Relaxed structures: TaW3Cu2

A uniaxial stress strained TaW3Cu2 along [010]. Positive strain is tensile. Indices refer to the conventional cell of the ordered crystal (Cmmm). The atoms and the rest of the lattice relaxed, so that the only stress is the imposed one.

TaW3Cu2 (Cmmm), relaxed in r2SCAN (our DFT code):
{"group": "Cmmm", "cell": {"a": 3.255, "b": 4.274, "c": 12.872}, "sites": [["Cu", "4l", 0, 0.5, 0.166], ["Ta", "2a", 0, 0, 0], ["W", "2c", 0, 0.5, 0.5], ["W", "4k", 0, 0, 0.326]]}

TaW3Cu2 (Cmmm), relaxed in PBEsol (our DFT code):
{"group": "Cmmm", "cell": {"a": 3.247, "b": 4.244, "c": 12.81}, "sites": [["Cu", "4l", 0, 0.5, 0.1658], ["Ta", "2a", 0, 0, 0], ["W", "2c", 0, 0.5, 0.5], ["W", "4k", 0, 0, 0.3258]]}

TaW3Cu2 (Cmmm), relaxed in optB88-vdW (VASP):
{"group": "Cmmm", "cell": {"a": 3.26, "b": 4.293, "c": 13.018}, "sites": [["Cu", "4l", 0, 0.5, 0.1666], ["Ta", "2a", 0, 0, 0], ["W", "2c", 0, 0.5, 0.5], ["W", "4k", 0, 0, 0.3276]]}

TaW3Cu2 (Cmmm), relaxed in HSE06 (our DFT code):
{"group": "Cmmm", "cell": {"a": 3.208, "b": 4.291, "c": 13.106}, "sites": [["Cu", "4l", 0, 0.5, 0.168], ["Ta", "2a", 0, 0, 0], ["W", "2c", 0, 0.5, 0.5], ["W", "4k", 0, 0, 0.3291]]}

TaW3Cu2 (Cmmm), relaxed in HISS (our DFT code):
{"group": "Cmmm", "cell": {"a": 3.199, "b": 4.289, "c": 13.076}, "sites": [["Cu", "4l", 0, 0.5, 0.1682], ["Ta", "2a", 0, 0, 0], ["W", "2c", 0, 0.5, 0.5], ["W", "4k", 0, 0, 0.3291]]}

TaW3Cu2 (Cmmm), -3% uniaxial strain along [010], relaxed in r2SCAN (our DFT code):
{"group": "Cmmm", "cell": {"a": 3.314, "b": 4.145, "c": 12.892}, "sites": [["Cu", "4l", 0, 0.5, 0.1652], ["Ta", "2a", 0, 0, 0], ["W", "2c", 0, 0.5, 0.5], ["W", "4k", 0, 0, 0.3241]]}

TaW3Cu2 (Cmmm), -3% uniaxial strain along [010], relaxed in PBEsol (our DFT code):
{"group": "Cmmm", "cell": {"a": 3.31, "b": 4.116, "c": 12.815}, "sites": [["Cu", "4l", 0, 0.5, 0.1649], ["Ta", "2a", 0, 0, 0], ["W", "2c", 0, 0.5, 0.5], ["W", "4k", 0, 0, 0.3239]]}

TaW3Cu2 (Cmmm), -3% uniaxial strain along [010], relaxed in HSE06 (our DFT code):
{"group": "Cmmm", "cell": {"a": 3.257, "b": 4.161, "c": 13.154}, "sites": [["Cu", "4l", 0, 0.5, 0.1675], ["Ta", "2a", 0, 0, 0], ["W", "2c", 0, 0.5, 0.5], ["W", "4k", 0, 0, 0.3277]]}

TaW3Cu2 (Cmmm), -3% uniaxial strain along [010], relaxed in HISS (our DFT code):
{"group": "Cmmm", "cell": {"a": 3.249, "b": 4.16, "c": 13.11}, "sites": [["Cu", "4l", 0, 0.5, 0.1676], ["Ta", "2a", 0, 0, 0], ["W", "2c", 0, 0.5, 0.5], ["W", "4k", 0, 0, 0.3277]]}

TaW3Cu2 (Cmmm), -1.5% uniaxial strain along [010], relaxed in r2SCAN (our DFT code):
{"group": "Cmmm", "cell": {"a": 3.281, "b": 4.21, "c": 12.893}, "sites": [["Cu", "4l", 0, 0.5, 0.1656], ["Ta", "2a", 0, 0, 0], ["W", "2c", 0, 0.5, 0.5], ["W", "4k", 0, 0, 0.3251]]}

TaW3Cu2 (Cmmm), -1.5% uniaxial strain along [010], relaxed in PBEsol (our DFT code):
{"group": "Cmmm", "cell": {"a": 3.276, "b": 4.18, "c": 12.816}, "sites": [["Cu", "4l", 0, 0.5, 0.1654], ["Ta", "2a", 0, 0, 0], ["W", "2c", 0, 0.5, 0.5], ["W", "4k", 0, 0, 0.3249]]}

TaW3Cu2 (Cmmm), -1.5% uniaxial strain along [010], relaxed in HSE06 (our DFT code):
{"group": "Cmmm", "cell": {"a": 3.231, "b": 4.226, "c": 13.137}, "sites": [["Cu", "4l", 0, 0.5, 0.1678], ["Ta", "2a", 0, 0, 0], ["W", "2c", 0, 0.5, 0.5], ["W", "4k", 0, 0, 0.3284]]}

TaW3Cu2 (Cmmm), -1.5% uniaxial strain along [010], relaxed in HISS (our DFT code):
{"group": "Cmmm", "cell": {"a": 3.223, "b": 4.225, "c": 13.091}, "sites": [["Cu", "4l", 0, 0.5, 0.1679], ["Ta", "2a", 0, 0, 0], ["W", "2c", 0, 0.5, 0.5], ["W", "4k", 0, 0, 0.3283]]}

TaW3Cu2 (Cmmm), +1.5% uniaxial strain along [010], relaxed in r2SCAN (our DFT code):
{"group": "Cmmm", "cell": {"a": 3.233, "b": 4.338, "c": 12.853}, "sites": [["Cu", "4l", 0, 0.5, 0.1663], ["Ta", "2a", 0, 0, 0], ["W", "2c", 0, 0.5, 0.5], ["W", "4k", 0, 0, 0.3268]]}

TaW3Cu2 (Cmmm), +1.5% uniaxial strain along [010], relaxed in PBEsol (our DFT code):
{"group": "Cmmm", "cell": {"a": 3.223, "b": 4.307, "c": 12.796}, "sites": [["Cu", "4l", 0, 0.5, 0.1661], ["Ta", "2a", 0, 0, 0], ["W", "2c", 0, 0.5, 0.5], ["W", "4k", 0, 0, 0.3266]]}

TaW3Cu2 (Cmmm), +1.5% uniaxial strain along [010], relaxed in HSE06 (our DFT code):
{"group": "Cmmm", "cell": {"a": 3.189, "b": 4.354, "c": 13.082}, "sites": [["Cu", "4l", 0, 0.5, 0.1682], ["Ta", "2a", 0, 0, 0], ["W", "2c", 0, 0.5, 0.5], ["W", "4k", 0, 0, 0.3298]]}

TaW3Cu2 (Cmmm), +1.5% uniaxial strain along [010], relaxed in HISS (our DFT code):
{"group": "Cmmm", "cell": {"a": 3.179, "b": 4.353, "c": 13.058}, "sites": [["Cu", "4l", 0, 0.5, 0.1685], ["Ta", "2a", 0, 0, 0], ["W", "2c", 0, 0.5, 0.5], ["W", "4k", 0, 0, 0.3298]]}

TaW3Cu2 (Cmmm), +3% uniaxial strain along [010], relaxed in r2SCAN (our DFT code):
{"group": "Cmmm", "cell": {"a": 3.214, "b": 4.402, "c": 12.834}, "sites": [["Cu", "4l", 0, 0.5, 0.1666], ["Ta", "2a", 0, 0, 0], ["W", "2c", 0, 0.5, 0.5], ["W", "4k", 0, 0, 0.3275]]}

TaW3Cu2 (Cmmm), +3% uniaxial strain along [010], relaxed in PBEsol (our DFT code):
{"group": "Cmmm", "cell": {"a": 3.201, "b": 4.371, "c": 12.787}, "sites": [["Cu", "4l", 0, 0.5, 0.1665], ["Ta", "2a", 0, 0, 0], ["W", "2c", 0, 0.5, 0.5], ["W", "4k", 0, 0, 0.3274]]}

TaW3Cu2 (Cmmm), +3% uniaxial strain along [010], relaxed in optB88-vdW (VASP):
{"group": "Cmmm", "cell": {"a": 3.214, "b": 4.422, "c": 12.99}, "sites": [["Cu", "4l", 0, 0.5, 0.1673], ["Ta", "2a", 0, 0, 0], ["W", "2c", 0, 0.5, 0.5], ["W", "4k", 0, 0, 0.3293]]}

TaW3Cu2 (Cmmm), +3% uniaxial strain along [010], relaxed in HSE06 (our DFT code):
{"group": "Cmmm", "cell": {"a": 3.171, "b": 4.419, "c": 13.068}, "sites": [["Cu", "4l", 0, 0.5, 0.1685], ["Ta", "2a", 0, 0, 0], ["W", "2c", 0, 0.5, 0.5], ["W", "4k", 0, 0, 0.3305]]}

TaW3Cu2 (Cmmm), +3% uniaxial strain along [010], relaxed in HISS (our DFT code):
{"group": "Cmmm", "cell": {"a": 3.159, "b": 4.418, "c": 13.052}, "sites": [["Cu", "4l", 0, 0.5, 0.1688], ["Ta", "2a", 0, 0, 0], ["W", "2c", 0, 0.5, 0.5], ["W", "4k", 0, 0, 0.3305]]}

TaW3Cu2 (Cmmm), +3% uniaxial strain along [010], other dimensions held, relaxed in r2SCAN (our DFT code):
{"group": "Cmmm", "cell": {"a": 3.255, "b": 4.402, "c": 12.872}, "sites": [["Cu", "4l", 0, 0.5, 0.1668], ["Ta", "2a", 0, 0, 0], ["W", "2c", 0, 0.5, 0.5], ["W", "4k", 0, 0, 0.3276]]}

TaW3Cu2 (Cmmm), +3% uniaxial strain along [010], other dimensions held, relaxed in PBEsol (our DFT code):
{"group": "Cmmm", "cell": {"a": 3.247, "b": 4.371, "c": 12.81}, "sites": [["Cu", "4l", 0, 0.5, 0.1666], ["Ta", "2a", 0, 0, 0], ["W", "2c", 0, 0.5, 0.5], ["W", "4k", 0, 0, 0.3274]]}

TaW3Cu2 (Cmmm), +3% uniaxial strain along [010], other dimensions held, relaxed in HSE06 (our DFT code):
{"group": "Cmmm", "cell": {"a": 3.209, "b": 4.419, "c": 13.106}, "sites": [["Cu", "4l", 0, 0.5, 0.1688], ["Ta", "2a", 0, 0, 0], ["W", "2c", 0, 0.5, 0.5], ["W", "4k", 0, 0, 0.3308]]}

TaW3Cu2 (Cmmm), +3% uniaxial strain along [010], other dimensions held, relaxed in HISS (our DFT code):
{"group": "Cmmm", "cell": {"a": 3.199, "b": 4.418, "c": 13.075}, "sites": [["Cu", "4l", 0, 0.5, 0.1691], ["Ta", "2a", 0, 0, 0], ["W", "2c", 0, 0.5, 0.5], ["W", "4k", 0, 0, 0.3308]]}
